Computed properties of Hf3Nb2C5 (I4/mmm)

This crystal was modelled from Ta3Nb2C5 (I4/mmm; itself made from TaC by substitution) by replacing Ta by Hf.

PBE: plane-wave DFT (VASP), gave the structure
PET-MAD-S 1.6: machine-learned potential, relaxed for itself
r2SCAN: meta-GGA DFT (VASP), relaxed for itself

Computing times, on virtual CPUs of a shared server
Method | k-points | One run
PBE (VASP) | 9×9×9 | 3.5 min on 1 CPU
r2SCAN (VASP) | 9×9×9 | 4.6 min on 2 CPUs
PET-MAD-S 1.6 | n/a | under 1 s on 1 CPU
One run is the wall time to compute the 10-atom cell from scratch, at fixed geometry with those k-points, plus any analysis of its bands, orbitals and charges, which differs between methods.

The density of states is a broadened average over interpolated bands, and can be 20% or more from the value at the Fermi level itself. The formation energy's elemental references include diamond-cubic C.

data_Hf3Nb2C5
_symmetry_space_group_name_H-M 'I4/mmm'
_symmetry_Int_Tables_number 139
_cell_length_a 3.241
_cell_length_b 3.241
_cell_length_c 22.822
_cell_angle_alpha 90
_cell_angle_beta 90
_cell_angle_gamma 90
loop_
_atom_site_label
_atom_site_fract_x
_atom_site_fract_y
_atom_site_fract_z
C1 0 0 0.4003
C2 0 0 0
C3 0 0 0.1982
Nb1 0 0 0.0996
Hf1 0 0 0.3006
Hf2 0 0 0.5

Property | PBE | PET-MAD-S 1.6 | r2SCAN
Formation energy (eV/atom) | −0.859 | −0.961 | −0.963
Volume per atom (Å³) | 11.99 | 11.89 | 11.99
Bulk modulus (GPa) | n/a | 245 | n/a
Density of states at E_F (states/eV per atom) | 0.28 | n/a | 0.25

It has no band gap in PBE, and the states at the Fermi level are mainly Nb d, C p and Hf d.

At 0 K, PET-MAD-S 1.6 finds no imaginary vibration in a supercell of 40 atoms.